Relaxed structures: C18H10Cl2N2O4

Hydrostatic pressure was applied to C18H10Cl2N2O4. The atoms and the lattice relaxed at each pressure.

C18H10Cl2N2O4 (P21/c), relaxed in r2SCAN+D3(BJ) (our DFT code) (doubtful: two programs disagree under rVV10):
{"group": "P2_1/c", "cell": {"a": 12.054, "b": 3.746, "c": 17.449, "beta": 114.14}, "sites": [["C", "4e", 0.0125, 0.6258, 0.5805], ["C", "4e", 0.098, 0.531, 0.4723], ["C", "4e", 0.1128, 0.6718, 0.5584], ["C", "4e", 0.2898, 0.0906, 0.3532], ["C", "4e", 0.2992, 0.2353, 0.787], ["C", "4e", 0.3948, 0.0463, 0.4277], ["C", "4e", 0.4119, 0.0998, 0.7933], ["C", "4e", 0.4836, 0.6414, 0.635], ["C", "4e", 0.4907, 0.6781, 0.0667], ["Cl", "4e", 0.0268, 0.7338, 0.178], ["H", "4e", 0.2043, 0.5128, 0.8499], ["H", "4e", 0.2202, 0.1977, 0.7289], ["H", "4e", 0.3043, 0.7346, 0.9884], ["H", "4e", 0.3956, 0.547, 0.6294], ["H", "4e", 0.4142, 0.538, 0.2396], ["N", "4e", 0.3909, 0.6257, 0.9946], ["O", "4e", 0.1862, 0.5612, 0.4524], ["O", "4e", 0.2099, 0.6829, 0.1027]]}

C18H10Cl2N2O4 (P21/c), relaxed in rVV10 (our DFT code) (doubtful: two programs disagree under rVV10):
{"group": "P2_1/c", "cell": {"a": 12.164, "b": 3.761, "c": 17.439, "beta": 114.04}, "sites": [["C", "4e", 0.0133, 0.626, 0.5812], ["C", "4e", 0.0976, 0.5286, 0.4719], ["C", "4e", 0.1133, 0.6686, 0.5588], ["C", "4e", 0.2896, 0.0932, 0.3528], ["C", "4e", 0.2985, 0.2321, 0.786], ["C", "4e", 0.3947, 0.0476, 0.4274], ["C", "4e", 0.4105, 0.0982, 0.7916], ["C", "4e", 0.4849, 0.6415, 0.6366], ["C", "4e", 0.4915, 0.6785, 0.0676], ["Cl", "4e", 0.0279, 0.7342, 0.1799], ["H", "4e", 0.2044, 0.5091, 0.8499], ["H", "4e", 0.2194, 0.1926, 0.7279], ["H", "4e", 0.3058, 0.7334, 0.9894], ["H", "4e", 0.3972, 0.5484, 0.6316], ["H", "4e", 0.4126, 0.5392, 0.2374], ["N", "4e", 0.3914, 0.6255, 0.9951], ["O", "4e", 0.1853, 0.5573, 0.4511], ["O", "4e", 0.2111, 0.6886, 0.1037]]}

C18H10Cl2N2O4 (P21/c), relaxed in SCAN+rVV10 (VASP):
{"group": "P2_1/c", "cell": {"a": 11.828, "b": 3.698, "c": 17.355, "beta": 114.62}, "sites": [["C", "4e", 0.0111, 0.6487, 0.5788], ["C", "4e", 0.0994, 0.5165, 0.473], ["C", "4e", 0.1132, 0.6826, 0.5566], ["C", "4e", 0.2859, 0.041, 0.3496], ["C", "4e", 0.2944, 0.2016, 0.2814], ["C", "4e", 0.393, 0.0215, 0.4264], ["C", "4e", 0.4075, 0.1453, 0.7875], ["C", "4e", 0.4863, 0.6603, 0.6391], ["C", "4e", 0.4912, 0.6666, 0.0682], ["Cl", "4e", 0.0252, 0.6801, 0.1747], ["H", "4e", 0.1999, 0.5728, 0.8464], ["H", "4e", 0.214, 0.2188, 0.2214], ["H", "4e", 0.2931, 0.7273, 0.4867], ["H", "4e", 0.3977, 0.5542, 0.6334], ["H", "4e", 0.4076, 0.0149, 0.7317], ["N", "4e", 0.3893, 0.6368, 0.9951], ["O", "4e", 0.1919, 0.5343, 0.4536], ["O", "4e", 0.2124, 0.6611, 0.0999]]}

C18H10Cl2N2O4 (P21/c), at 1.5 GPa, relaxed in r2SCAN+D3(BJ) (our DFT code):
{"group": "P2_1/c", "cell": {"a": 12.078, "b": 3.476, "c": 17.495, "beta": 115.29}, "sites": [["C", "4e", 0.0113, 0.6481, 0.5793], ["C", "4e", 0.1005, 0.5152, 0.4758], ["C", "4e", 0.1138, 0.6835, 0.56], ["C", "4e", 0.2856, 0.0366, 0.3507], ["C", "4e", 0.2931, 0.1769, 0.2799], ["C", "4e", 0.3925, 0.0189, 0.4263], ["C", "4e", 0.4049, 0.1889, 0.7828], ["C", "4e", 0.489, 0.7003, 0.6442], ["C", "4e", 0.4933, 0.6452, 0.0714], ["Cl", "4e", 0.0234, 0.6898, 0.1755], ["H", "4e", 0.2004, 0.5614, 0.85], ["H", "4e", 0.2126, 0.195, 0.2208], ["H", "4e", 0.3058, 0.7303, 0.9945], ["H", "4e", 0.4012, 0.6056, 0.6401], ["H", "4e", 0.4046, 0.0735, 0.7255], ["N", "4e", 0.3914, 0.6155, 0.9984], ["O", "4e", 0.1913, 0.5286, 0.4592], ["O", "4e", 0.2113, 0.6575, 0.1053]]}

C18H10Cl2N2O4 (P21/c), at 1.5 GPa, relaxed in rVV10 (our DFT code):
{"group": "P2_1/c", "cell": {"a": 12.181, "b": 3.491, "c": 17.541, "beta": 115.15}, "sites": [["C", "4e", 0.0115, 0.6485, 0.5796], ["C", "4e", 0.1005, 0.5112, 0.4759], ["C", "4e", 0.114, 0.6797, 0.5605], ["C", "4e", 0.2851, 0.0357, 0.3511], ["C", "4e", 0.2916, 0.1744, 0.2796], ["C", "4e", 0.3923, 0.0178, 0.4264], ["C", "4e", 0.4027, 0.1949, 0.7812], ["C", "4e", 0.491, 0.7067, 0.646], ["C", "4e", 0.4944, 0.642, 0.0725], ["Cl", "4e", 0.0234, 0.6895, 0.1765], ["H", "4e", 0.2003, 0.5596, 0.8512], ["H", "4e", 0.2108, 0.1941, 0.2208], ["H", "4e", 0.3077, 0.7271, 0.9964], ["H", "4e", 0.4017, 0.0818, 0.7233], ["H", "4e", 0.4036, 0.6139, 0.6428], ["N", "4e", 0.392, 0.6132, 0.9995], ["O", "4e", 0.1914, 0.5214, 0.4591], ["O", "4e", 0.2122, 0.6636, 0.1063]]}

C18H10Cl2N2O4 (P21/c), at 1.5 GPa, relaxed in SCAN+rVV10 (VASP):
{"group": "P2_1/c", "cell": {"a": 11.832, "b": 3.545, "c": 17.174, "beta": 114.99}, "sites": [["C", "4e", 0.0122, 0.654, 0.5799], ["C", "4e", 0.0994, 0.513, 0.4736], ["C", "4e", 0.1144, 0.6868, 0.5581], ["C", "4e", 0.284, 0.0417, 0.3478], ["C", "4e", 0.2928, 0.1988, 0.2781], ["C", "4e", 0.3919, 0.0243, 0.4255], ["C", "4e", 0.4061, 0.1447, 0.784], ["C", "4e", 0.4872, 0.6563, 0.6416], ["C", "4e", 0.492, 0.6679, 0.0696], ["Cl", "4e", 0.0253, 0.6701, 0.1767], ["H", "4e", 0.1978, 0.5727, 0.8451], ["H", "4e", 0.2126, 0.2126, 0.217], ["H", "4e", 0.2953, 0.7305, 0.4882], ["H", "4e", 0.3983, 0.5481, 0.6359], ["H", "4e", 0.4054, 0.0143, 0.7269], ["N", "4e", 0.3893, 0.6342, 0.9958], ["O", "4e", 0.192, 0.5247, 0.4545], ["O", "4e", 0.2143, 0.6507, 0.1021]]}

C18H10Cl2N2O4 (P21/c), at 1.5 GPa, relaxed in r2SCAN+rVV10 (our DFT code):
{"group": "P2_1/c", "cell": {"a": 12.072, "b": 3.459, "c": 17.474, "beta": 115.31}, "sites": [["C", "4e", 0.0116, 0.6496, 0.5794], ["C", "4e", 0.1003, 0.5149, 0.4756], ["C", "4e", 0.1139, 0.6854, 0.5599], ["C", "4e", 0.2855, 0.0351, 0.3504], ["C", "4e", 0.2931, 0.176, 0.2795], ["C", "4e", 0.3925, 0.0186, 0.4262], ["C", "4e", 0.4048, 0.1865, 0.7826], ["C", "4e", 0.489, 0.6966, 0.6442], ["C", "4e", 0.4934, 0.6469, 0.0714], ["Cl", "4e", 0.0237, 0.6869, 0.1757], ["H", "4e", 0.2002, 0.5651, 0.8496], ["H", "4e", 0.2126, 0.1925, 0.2201], ["H", "4e", 0.3054, 0.7331, 0.9943], ["H", "4e", 0.4011, 0.5996, 0.6399], ["H", "4e", 0.4045, 0.0696, 0.7252], ["N", "4e", 0.3913, 0.6171, 0.9983], ["O", "4e", 0.1911, 0.5271, 0.4588], ["O", "4e", 0.2115, 0.653, 0.1049]]}

C18H10Cl2N2O4 (P21/c), at 3 GPa, relaxed in r2SCAN+D3(BJ) (our DFT code):
{"group": "P2_1/c", "cell": {"a": 12.009, "b": 3.391, "c": 17.299, "beta": 115.28}, "sites": [["C", "4e", 0.0127, 0.6527, 0.5804], ["C", "4e", 0.1001, 0.5125, 0.4751], ["C", "4e", 0.1149, 0.6875, 0.5601], ["C", "4e", 0.2844, 0.0341, 0.3492], ["C", "4e", 0.2922, 0.1751, 0.2776], ["C", "4e", 0.3919, 0.019, 0.4256], ["C", "4e", 0.4041, 0.1828, 0.7806], ["C", "4e", 0.4894, 0.6908, 0.6455], ["C", "4e", 0.4936, 0.6489, 0.0722], ["Cl", "4e", 0.0249, 0.6817, 0.1775], ["H", "4e", 0.1989, 0.5681, 0.8486], ["H", "4e", 0.2117, 0.1897, 0.2176], ["H", "4e", 0.3049, 0.736, 0.9945], ["H", "4e", 0.4014, 0.5902, 0.6412], ["H", "4e", 0.4034, 0.0642, 0.7227], ["N", "4e", 0.3911, 0.6176, 0.9986], ["O", "4e", 0.1909, 0.5211, 0.4577], ["O", "4e", 0.2131, 0.6471, 0.1049]]}

C18H10Cl2N2O4 (P21/c), at 3 GPa, relaxed in SCAN+rVV10 (VASP):
{"group": "P2_1/c", "cell": {"a": 11.838, "b": 3.436, "c": 17.065, "beta": 115.19}, "sites": [["C", "4e", 0.013, 0.6586, 0.5806], ["C", "4e", 0.0998, 0.5076, 0.4741], ["C", "4e", 0.1153, 0.688, 0.5591], ["C", "4e", 0.2828, 0.0369, 0.347], ["C", "4e", 0.2913, 0.1889, 0.2759], ["C", "4e", 0.3912, 0.0229, 0.425], ["C", "4e", 0.4043, 0.1543, 0.7809], ["C", "4e", 0.4884, 0.6623, 0.6443], ["C", "4e", 0.4928, 0.6641, 0.0712], ["Cl", "4e", 0.0254, 0.6622, 0.1778], ["H", "4e", 0.1967, 0.5766, 0.8451], ["H", "4e", 0.2109, 0.2001, 0.2144], ["H", "4e", 0.2985, 0.7361, 0.4904], ["H", "4e", 0.3994, 0.5531, 0.6388], ["H", "4e", 0.403, 0.026, 0.7228], ["N", "4e", 0.3897, 0.6308, 0.9969], ["O", "4e", 0.1925, 0.5128, 0.4557], ["O", "4e", 0.2157, 0.6457, 0.1035]]}

C18H10Cl2N2O4 (P21/c), at 3 GPa, relaxed in r2SCAN+rVV10 (our DFT code):
{"group": "P2_1/c", "cell": {"a": 11.999, "b": 3.378, "c": 17.282, "beta": 115.29}, "sites": [["C", "4e", 0.013, 0.6544, 0.5804], ["C", "4e", 0.0999, 0.512, 0.4749], ["C", "4e", 0.115, 0.6893, 0.5599], ["C", "4e", 0.2843, 0.0331, 0.3489], ["C", "4e", 0.2922, 0.1749, 0.2773], ["C", "4e", 0.3918, 0.019, 0.4255], ["C", "4e", 0.4042, 0.18, 0.7805], ["C", "4e", 0.4893, 0.687, 0.6454], ["C", "4e", 0.4936, 0.6507, 0.0721], ["Cl", "4e", 0.0252, 0.6781, 0.1776], ["H", "4e", 0.1987, 0.5712, 0.8481], ["H", "4e", 0.2118, 0.188, 0.217], ["H", "4e", 0.3043, 0.739, 0.9942], ["H", "4e", 0.4012, 0.5841, 0.6409], ["H", "4e", 0.4034, 0.0598, 0.7225], ["N", "4e", 0.3909, 0.6193, 0.9985], ["O", "4e", 0.1907, 0.5195, 0.4573], ["O", "4e", 0.2133, 0.6431, 0.1044]]}

C18H10Cl2N2O4 (P21/c), at 6 GPa, relaxed in r2SCAN+D3(BJ) (our DFT code) (doubtful):
{"group": "P2_1/c", "cell": {"a": 11.859, "b": 3.284, "c": 16.993, "beta": 115.16}, "sites": [["C", "4e", 0.0155, 0.6613, 0.582], ["C", "4e", 0.099, 0.5082, 0.4732], ["C", "4e", 0.1169, 0.6942, 0.5595], ["C", "4e", 0.2827, 0.0328, 0.3469], ["C", "4e", 0.2916, 0.1765, 0.2743], ["C", "4e", 0.3909, 0.0214, 0.4246], ["C", "4e", 0.4038, 0.1656, 0.7782], ["C", "4e", 0.4891, 0.6688, 0.6467], ["C", "4e", 0.4934, 0.6581, 0.0728], ["Cl", "4e", 0.0281, 0.6657, 0.1804], ["H", "4e", 0.1966, 0.5778, 0.8458], ["H", "4e", 0.2116, 0.1835, 0.2128], ["H", "4e", 0.3023, 0.7479, 0.9936], ["H", "4e", 0.4006, 0.5565, 0.6415], ["H", "4e", 0.4028, 0.0393, 0.7196], ["N", "4e", 0.3901, 0.6227, 0.9985], ["O", "4e", 0.1895, 0.5104, 0.454], ["O", "4e", 0.2165, 0.6317, 0.1028]]}

C18H10Cl2N2O4 (P21/c), at 6 GPa, relaxed in rVV10 (our DFT code):
{"group": "P2_1/c", "cell": {"a": 11.967, "b": 3.298, "c": 17.056, "beta": 114.98}, "sites": [["C", "4e", 0.0153, 0.6611, 0.5821], ["C", "4e", 0.0993, 0.5034, 0.4736], ["C", "4e", 0.117, 0.6888, 0.56], ["C", "4e", 0.2823, 0.0301, 0.3477], ["C", "4e", 0.2899, 0.173, 0.2744], ["C", "4e", 0.3906, 0.0189, 0.4248], ["C", "4e", 0.4013, 0.1731, 0.7767], ["C", "4e", 0.4915, 0.677, 0.6486], ["C", "4e", 0.4948, 0.6535, 0.074], ["Cl", "4e", 0.0276, 0.6672, 0.1812], ["H", "4e", 0.1967, 0.5779, 0.8475], ["H", "4e", 0.2093, 0.1828, 0.2134], ["H", "4e", 0.305, 0.7436, 0.9962], ["H", "4e", 0.3994, 0.0489, 0.7176], ["H", "4e", 0.4035, 0.5664, 0.6444], ["N", "4e", 0.391, 0.6203, 0.9999], ["O", "4e", 0.1901, 0.5018, 0.4544], ["O", "4e", 0.2172, 0.64, 0.1041]]}

C18H10Cl2N2O4 (P21/c), at 6 GPa, relaxed in SCAN+rVV10 (VASP):
{"group": "P2_1/c", "cell": {"a": 11.721, "b": 3.325, "c": 16.823, "beta": 115.12}, "sites": [["C", "4e", 0.0157, 0.6648, 0.5821], ["C", "4e", 0.0984, 0.5066, 0.4724], ["C", "4e", 0.1169, 0.6955, 0.5585], ["C", "4e", 0.2815, 0.039, 0.3451], ["C", "4e", 0.2914, 0.1906, 0.2732], ["C", "4e", 0.3904, 0.0276, 0.4242], ["C", "4e", 0.4048, 0.1397, 0.779], ["C", "4e", 0.4876, 0.6437, 0.645], ["C", "4e", 0.4925, 0.672, 0.0717], ["Cl", "4e", 0.0282, 0.6503, 0.1804], ["H", "4e", 0.1947, 0.58, 0.8429], ["H", "4e", 0.2118, 0.1943, 0.2102], ["H", "4e", 0.2958, 0.7298, 0.4893], ["H", "4e", 0.3982, 0.5251, 0.6387], ["H", "4e", 0.4033, 0.0057, 0.7204], ["N", "4e", 0.3888, 0.6325, 0.9967], ["O", "4e", 0.1904, 0.508, 0.452], ["O", "4e", 0.2182, 0.628, 0.1014]]}

C18H10Cl2N2O4 (P21/c), at 6 GPa, relaxed in r2SCAN+rVV10 (our DFT code):
{"group": "P2_1/c", "cell": {"a": 11.845, "b": 3.278, "c": 16.983, "beta": 115.2}, "sites": [["C", "4e", 0.0157, 0.6624, 0.582], ["C", "4e", 0.0988, 0.5082, 0.4731], ["C", "4e", 0.117, 0.6957, 0.5593], ["C", "4e", 0.2825, 0.0331, 0.3466], ["C", "4e", 0.2916, 0.1773, 0.2741], ["C", "4e", 0.3908, 0.0223, 0.4245], ["C", "4e", 0.4041, 0.1619, 0.7783], ["C", "4e", 0.4889, 0.6644, 0.6464], ["C", "4e", 0.4933, 0.6602, 0.0727], ["Cl", "4e", 0.0283, 0.6627, 0.1805], ["H", "4e", 0.1962, 0.5793, 0.8453], ["H", "4e", 0.2117, 0.1828, 0.2122], ["H", "4e", 0.3013, 0.7489, 0.493], ["H", "4e", 0.4001, 0.5503, 0.6409], ["H", "4e", 0.403, 0.0344, 0.7196], ["N", "4e", 0.3898, 0.624, 0.9983], ["O", "4e", 0.1894, 0.5097, 0.4536], ["O", "4e", 0.2168, 0.6282, 0.1024]]}
